Relaxed structures: GeSb2Se2Te2

In GeSb2Se2Te2, every Sb atom was replaced by Sc or Bi. Each began in the structure of GeSb2Se2Te2, and the atoms and the lattice relaxed within its symmetry.

GeSb2Se2Te2 (R-3m), unstable to distortion according to a learned potential, relaxed in rSCAN (VASP):
{"group": "R-3m", "cell": {"a": 4.163, "c": 37.736}, "sites": [["Ge", "3a", 0, 0, 0], ["Sb", "6c", 0, 0, 0.1413], ["Se", "6c", 0, 0, 0.4327], ["Te", "6c", 0, 0, 0.2896]]}

GeSc2Se2Te2 (R-3m), unstable to distortion according to a learned potential, relaxed in r2SCAN (VASP):
{"group": "R-3m", "cell": {"a": 3.861, "c": 48.841}, "sites": [["Ge", "3a", 0, 0, 0], ["Sc", "6c", 0, 0, 0.1341], ["Se", "6c", 0, 0, 0.4409], ["Te", "6c", 0, 0, 0.2986]]}

GeSc2Se2Te2 (R-3m), unstable to distortion according to a learned potential, relaxed in rSCAN (VASP):
{"group": "R-3m", "cell": {"a": 3.863, "c": 48.869}, "sites": [["Ge", "3a", 0, 0, 0], ["Sc", "6c", 0, 0, 0.1341], ["Se", "6c", 0, 0, 0.4411], ["Te", "6c", 0, 0, 0.2986]]}

GeBi2Se2Te2 (R-3m), unstable to distortion according to a learned potential, relaxed in r2SCAN (VASP):
{"group": "R-3m", "cell": {"a": 4.192, "c": 39.656}, "sites": [["Bi", "6c", 0, 0, 0.1346], ["Ge", "3a", 0, 0, 0], ["Se", "6c", 0, 0, 0.4276], ["Te", "6c", 0, 0, 0.2926]]}

GeBi2Se2Te2 (R-3m), unstable to distortion according to a learned potential, relaxed in rSCAN (VASP):
{"group": "R-3m", "cell": {"a": 4.203, "c": 39.641}, "sites": [["Bi", "6c", 0, 0, 0.1344], ["Ge", "3a", 0, 0, 0], ["Se", "6c", 0, 0, 0.4278], ["Te", "6c", 0, 0, 0.2925]]}
